Relaxed structures: ZrCoGe2

In ZrCoGe2, every Co atom was replaced by Ni, Pd or Pt. Each began in the structure of ZrCoGe2, and the atoms and the lattice relaxed within its symmetry.

ZrCoGe2 (P4/nmm), relaxed in LDA (GPAW):
{"group": "P4/nmm", "origin": 2, "cell": {"a": 3.743, "c": 8.715}, "sites": [["Co", "2a", 0.25, 0.75, 0], ["Ge", "2b", 0.25, 0.75, 0.5], ["Ge", "2c", 0.25, 0.25, 0.1585], ["Zr", "2c", 0.25, 0.25, 0.7489]]}

ZrCoGe2 (P4/nmm), relaxed in SCAN (VASP):
{"group": "P4/nmm", "origin": 2, "cell": {"a": 3.769, "c": 8.874}, "sites": [["Co", "2a", 0.25, 0.75, 0], ["Ge", "2b", 0.25, 0.75, 0.5], ["Ge", "2c", 0.25, 0.25, 0.1534], ["Zr", "2c", 0.25, 0.25, 0.7472]]}

ZrCoGe2 (P4/nmm), relaxed in SCAN+rVV10 (VASP):
{"group": "P4/nmm", "origin": 2, "cell": {"a": 3.766, "c": 8.833}, "sites": [["Co", "2a", 0.25, 0.75, 0], ["Ge", "2b", 0.25, 0.75, 0.5], ["Ge", "2c", 0.25, 0.25, 0.154], ["Zr", "2c", 0.25, 0.25, 0.7475]]}

ZrPdGe2 (P4/nmm), relaxed in PBEsol (VASP):
{"group": "P4/nmm", "origin": 2, "cell": {"a": 3.864, "c": 9.051}, "sites": [["Ge", "2b", 0.25, 0.75, 0.5], ["Ge", "2c", 0.25, 0.25, 0.1882], ["Pd", "2a", 0.25, 0.75, 0], ["Zr", "2c", 0.25, 0.25, 0.7369]]}

ZrPtGe2 (P4/nmm), relaxed in PBEsol (VASP):
{"group": "P4/nmm", "origin": 2, "cell": {"a": 3.869, "c": 9.062}, "sites": [["Ge", "2b", 0.25, 0.75, 0.5], ["Ge", "2c", 0.25, 0.25, 0.1938], ["Pt", "2a", 0.25, 0.75, 0], ["Zr", "2c", 0.25, 0.25, 0.7376]]}

ZrPtGe2 (P4/nmm), relaxed in LDA (GPAW):
{"group": "P4/nmm", "origin": 2, "cell": {"a": 3.838, "c": 8.998}, "sites": [["Ge", "2b", 0.25, 0.75, 0.5], ["Ge", "2c", 0.25, 0.25, 0.1939], ["Pt", "2a", 0.25, 0.75, 0], ["Zr", "2c", 0.25, 0.25, 0.7372]]}

ZrPtGe2 (P4/nmm), relaxed in SCAN (VASP):
{"group": "P4/nmm", "origin": 2, "cell": {"a": 3.859, "c": 9.091}, "sites": [["Ge", "2b", 0.25, 0.75, 0.5], ["Ge", "2c", 0.25, 0.25, 0.1884], ["Pt", "2a", 0.25, 0.75, 0], ["Zr", "2c", 0.25, 0.25, 0.7375]]}

ZrPtGe2 (P4/nmm), relaxed in TM (VASP):
{"group": "P4/nmm", "origin": 2, "cell": {"a": 3.864, "c": 9.054}, "sites": [["Ge", "2b", 0.25, 0.75, 0.5], ["Ge", "2c", 0.25, 0.25, 0.196], ["Pt", "2a", 0.25, 0.75, 0], ["Zr", "2c", 0.25, 0.25, 0.7374]]}

ZrPtGe2 (P4/nmm), relaxed in SCAN+rVV10 (VASP):
{"group": "P4/nmm", "origin": 2, "cell": {"a": 3.853, "c": 9.055}, "sites": [["Ge", "2b", 0.25, 0.75, 0.5], ["Ge", "2c", 0.25, 0.25, 0.1902], ["Pt", "2a", 0.25, 0.75, 0], ["Zr", "2c", 0.25, 0.25, 0.7378]]}

ZrPdGe2 (P4/nmm), held on the lattice of ZrCoGe2, relaxed in r2SCAN (VASP):
{"group": "P4/nmm", "origin": 2, "cell": {"a": 3.781, "c": 8.95}, "sites": [["Ge", "2b", 0.25, 0.75, 0.5], ["Ge", "2c", 0.25, 0.25, 0.1914], ["Pd", "2a", 0.25, 0.75, 0], ["Zr", "2c", 0.25, 0.25, 0.735]]}

ZrPdGe2 (P4/nmm), held on the lattice of ZrCoGe2, relaxed in PBEsol (VASP):
{"group": "P4/nmm", "origin": 2, "cell": {"a": 3.77, "c": 8.8}, "sites": [["Ge", "2b", 0.25, 0.75, 0.5], ["Ge", "2c", 0.25, 0.25, 0.1951], ["Pd", "2a", 0.25, 0.75, 0], ["Zr", "2c", 0.25, 0.25, 0.7369]]}
